Relaxed structures: SiS2

In a sheet of SiS2, one S atom in 24 was replaced by Cl or Se. All runs used one cell of 36 atoms, in which the atoms and the in-plane lattice relaxed.

A sheet of SiS2, relaxed in PBEsol (VASP):
36
Lattice="-6.6889 10.0328 0 -6.6889 -10.0328 0 0 0 15.7078" pbc="T T F"
S -6.689 -8.361 6.501
S -6.689 -5.016 6.501
S -3.344 -5.016 6.501
S -10.033 -1.672 6.501
S -6.689 -1.672 6.501
S -3.344 -1.672 6.501
S -10.033 1.672 6.501
S -6.689 1.672 6.501
S -3.344 1.672 6.501
S -6.689 5.016 6.501
S -3.344 5.016 6.501
S -6.689 8.361 6.501
Si -8.361 -5.016 7.854
Si -5.017 -5.016 7.854
Si -11.706 -1.672 7.854
Si -8.361 -1.672 7.854
Si -5.017 -1.672 7.854
Si -1.672 -1.672 7.854
Si -11.706 1.672 7.854
Si -8.361 1.672 7.854
Si -5.017 1.672 7.854
Si -1.672 1.672 7.854
Si -8.361 5.016 7.854
Si -5.017 5.016 7.854
S -8.361 -6.689 9.207
S -5.017 -6.689 9.207
S -8.361 -3.344 9.207
S -5.017 -3.344 9.207
S -11.706 0 9.207
S -8.361 0 9.207
S -5.017 0 9.207
S -1.672 0 9.207
S -8.361 3.344 9.207
S -5.017 3.344 9.207
S -8.361 6.689 9.207
S -5.017 6.689 9.207

Cl substituting for S in a sheet of SiS2, 1 in 24, relaxed in PBEsol (VASP):
36
Lattice="-6.7945 10.0056 0 -6.7945 -10.0056 0 0 0 15.7078" pbc="T T F"
S -6.795 -5.064 6.5
S -10.19 -1.657 6.497
S -6.795 -1.681 6.49
S -3.399 -1.657 6.497
S -10.119 1.668 6.502
S -6.795 1.668 6.503
S -3.47 1.668 6.502
S -10.19 4.993 6.497
S -6.795 5.016 6.49
S -3.399 4.993 6.497
S -6.795 8.399 6.5
Cl -6.795 -8.338 6.698
Si -8.501 -5.01 7.83
Si -5.088 -5.01 7.83
Si -11.883 -1.66 7.83
Si -8.486 -1.663 7.832
Si -5.103 -1.663 7.832
Si -1.706 -1.66 7.83
Si -8.448 1.668 7.848
Si -5.141 1.668 7.848
Si -8.486 4.998 7.832
Si -5.103 4.998 7.832
Si -11.679 1.668 7.916
Si -1.91 1.668 7.916
S -8.506 -6.667 9.218
S -5.083 -6.667 9.218
S -8.49 -3.342 9.18
S -5.099 -3.342 9.18
S -11.878 -0.004 9.218
S -8.482 -0.005 9.2
S -5.107 -0.005 9.2
S -1.711 -0.004 9.218
S -8.482 3.341 9.2
S -5.107 3.341 9.2
S -8.49 6.677 9.18
S -5.099 6.677 9.18

Se substituting for S in a sheet of SiS2, 1 in 24, relaxed in PBEsol (VASP):
36
Lattice="-6.7134 10.0429 0 -6.7134 -10.0429 0 0 0 15.7078" pbc="T T F"
Se -6.713 -8.369 6.299
S -6.713 -4.979 6.504
S -10.064 -1.675 6.512
S -6.713 -1.656 6.523
S -3.363 -1.675 6.512
S -10.012 1.674 6.498
S -6.713 1.674 6.532
S -3.414 1.674 6.498
S -10.064 5.023 6.512
S -6.713 5.003 6.523
S -3.363 5.023 6.512
S -6.713 8.327 6.504
Si -11.708 1.674 7.814
Si -1.719 1.674 7.814
Si -8.392 -5.014 7.853
Si -5.035 -5.014 7.853
Si -11.749 -1.682 7.853
Si -8.392 -1.67 7.871
Si -5.035 -1.67 7.871
Si -1.678 -1.682 7.853
Si -8.377 1.674 7.883
Si -5.05 1.674 7.883
Si -8.392 5.017 7.871
Si -5.035 5.017 7.871
S -8.387 -6.705 9.181
S -5.04 -6.705 9.181
S -8.394 -3.349 9.217
S -5.033 -3.349 9.217
S -11.753 0.01 9.181
S -8.396 -0.002 9.232
S -5.031 -0.002 9.232
S -1.674 0.01 9.181
S -8.396 3.35 9.232
S -5.031 3.35 9.232
S -8.394 6.697 9.217
S -5.033 6.697 9.217
